Relaxed structures: BaO

In BaO, every Ba atom was replaced by Ca or Sr. Each began in the structure of BaO, and the atoms and the lattice relaxed within its symmetry.

CaO (P63mc), relaxed in r2SCAN:
{"group": "P6_3mc", "cell": {"a": 3.733, "c": 11.693}, "sites": [["Ca", "2a", 0, 0, 0.4582], ["Ca", "2b", "1/3", "2/3", 0.2067], ["O", "2a", 0, 0, 0.2637], ["O", "2b", "1/3", "2/3", 0.0149]]}

CaO (P63mc), relaxed in PBEsol:
{"group": "P6_3mc", "cell": {"a": 3.707, "c": 11.632}, "sites": [["Ca", "2a", 0, 0, 0.458], ["Ca", "2b", "1/3", "2/3", 0.2066], ["O", "2a", 0, 0, 0.2638], ["O", "2b", "1/3", "2/3", 0.0151]]}

SrO (P63mc), relaxed in r2SCAN:
{"group": "P6_3mc", "cell": {"a": 4.002, "c": 12.524}, "sites": [["O", "2a", 0, 0, 0.2636], ["O", "2b", "1/3", "2/3", 0.0151], ["Sr", "2a", 0, 0, 0.458], ["Sr", "2b", "1/3", "2/3", 0.2069]]}

SrO (P63mc), relaxed in PBEsol:
{"group": "P6_3mc", "cell": {"a": 3.965, "c": 12.451}, "sites": [["O", "2a", 0, 0, 0.2638], ["O", "2b", "1/3", "2/3", 0.0153], ["Sr", "2a", 0, 0, 0.4577], ["Sr", "2b", "1/3", "2/3", 0.2068]]}

SrO (P63mc), relaxed in r2SCAN+D3(BJ)-ATM:
{"group": "P6_3mc", "cell": {"a": 3.994, "c": 12.462}, "sites": [["O", "2a", 0, 0, 0.2633], ["O", "2b", "1/3", "2/3", 0.0149], ["Sr", "2a", 0, 0, 0.4582], ["Sr", "2b", "1/3", "2/3", 0.2072]]}

SrO (P63mc), held on the lattice of BaO, relaxed in r2SCAN (doubtful: two programs disagree under PBEsol):
{"group": "P6_3mc", "cell": {"a": 4.469, "c": 11.288}, "sites": [["O", "2a", 0, 0, 0.2457], ["O", "2b", "1/3", "2/3", 0.0069], ["Sr", "2a", 0, 0, 0.474], ["Sr", "2b", "1/3", "2/3", 0.217]]}

SrO (P63mc), held on the lattice of BaO, relaxed in PBEsol (doubtful: two programs disagree under PBEsol):
{"group": "P6_3mc", "cell": {"a": 4.42, "c": 11.182}, "sites": [["O", "2a", 0, 0, 0.2463], ["O", "2b", "1/3", "2/3", 0.007], ["Sr", "2a", 0, 0, 0.4732], ["Sr", "2b", "1/3", "2/3", 0.217]]}
